Relaxed structures: Pt5Sn

In Pt5Sn, a fraction x of the Sn atoms was replaced by Ga. Every composition used one cell of 12 atoms with 2 of these sites, and the atoms and the lattice relaxed.

Pt5Sn (P-1), relaxed in HSEsol:
{"group": "P-1", "cell": {"a": 4.064, "b": 4.713, "c": 5.552, "alpha": 76.98, "beta": 89.99, "gamma": 64.51}, "sites": [["Pt", "1a", 0, 0, 0], ["Pt", "2i", 0.3326, 0.3354, 0.6683], ["Pt", "2i", 0.334, 0.3318, 0.163], ["Sn", "1b", 0, 0, 0.5]]}

Pt10GaSn (P-1), relaxed in PBEsol:
{"group": "P-1", "cell": {"a": 4.771, "b": 6.284, "c": 6.843, "alpha": 68.34, "beta": 88.55, "gamma": 75.06}, "sites": [["Ga", "1d", 0.5, 0, 0], ["Pt", "2i", 0.0882, 0.7539, 0.0786], ["Pt", "2i", 0.172, 0.9989, 0.6687], ["Pt", "2i", 0.2511, 0.2486, 0.2463], ["Pt", "2i", 0.3332, 0.4935, 0.8356], ["Pt", "2i", 0.4128, 0.7547, 0.4151], ["Sn", "1g", 0, 0.5, 0.5]]}

Pt10GaSn (P-1), relaxed in HSE06:
{"group": "P-1", "cell": {"a": 4.701, "b": 6.452, "c": 6.86, "alpha": 67.84, "beta": 85.18, "gamma": 74.22}, "sites": [["Ga", "1d", 0.5, 0, 0], ["Pt", "2i", 0.0864, 0.757, 0.0798], ["Pt", "2i", 0.1733, 0.9985, 0.664], ["Pt", "2i", 0.2521, 0.2474, 0.2455], ["Pt", "2i", 0.329, 0.5, 0.8368], ["Pt", "2i", 0.4148, 0.7524, 0.4114], ["Sn", "1g", 0, 0.5, 0.5]]}

Pt10GaSn (P-1), relaxed in HSEsol:
{"group": "P-1", "cell": {"a": 4.68, "b": 6.374, "c": 6.805, "alpha": 67.9, "beta": 85.8, "gamma": 74.35}, "sites": [["Ga", "1d", 0.5, 0, 0], ["Pt", "2i", 0.0868, 0.7563, 0.0794], ["Pt", "2i", 0.1732, 0.9989, 0.6649], ["Pt", "2i", 0.2517, 0.2477, 0.2458], ["Pt", "2i", 0.3299, 0.4985, 0.8365], ["Pt", "2i", 0.4141, 0.7529, 0.4123], ["Sn", "1g", 0, 0.5, 0.5]]}

Pt5Ga (P-1), relaxed in r2SCAN:
{"group": "P-1", "cell": {"a": 3.973, "b": 4.778, "c": 5.525, "alpha": 73.37, "beta": 89.97, "gamma": 65.48}, "sites": [["Ga", "1b", 0, 0, 0.5], ["Pt", "1a", 0, 0, 0], ["Pt", "2i", 0.3265, 0.3472, 0.6699], ["Pt", "2i", 0.3425, 0.3153, 0.1785]]}

Pt5Ga (P-1), relaxed in PBEsol:
{"group": "P-1", "cell": {"a": 3.948, "b": 4.752, "c": 5.501, "alpha": 73.54, "beta": 89.98, "gamma": 65.49}, "sites": [["Ga", "1b", 0, 0, 0.5], ["Pt", "1a", 0, 0, 0], ["Pt", "2i", 0.328, 0.3442, 0.669], ["Pt", "2i", 0.3407, 0.3189, 0.1762]]}

Pt5Ga (P-1), relaxed in HSE06:
{"group": "P-1", "cell": {"a": 3.971, "b": 4.749, "c": 5.493, "alpha": 74.5, "beta": 89.97, "gamma": 65.31}, "sites": [["Ga", "1b", 0, 0, 0.5], ["Pt", "1a", 0, 0, 0], ["Pt", "2i", 0.3281, 0.3442, 0.6678], ["Pt", "2i", 0.3412, 0.3178, 0.1746]]}

Pt5Ga (P-1), relaxed in HSEsol:
{"group": "P-1", "cell": {"a": 3.939, "b": 4.714, "c": 5.451, "alpha": 74.45, "beta": 89.98, "gamma": 65.33}, "sites": [["Ga", "1b", 0, 0, 0.5], ["Pt", "1a", 0, 0, 0], ["Pt", "2i", 0.3282, 0.3439, 0.6677], ["Pt", "2i", 0.341, 0.3183, 0.1745]]}
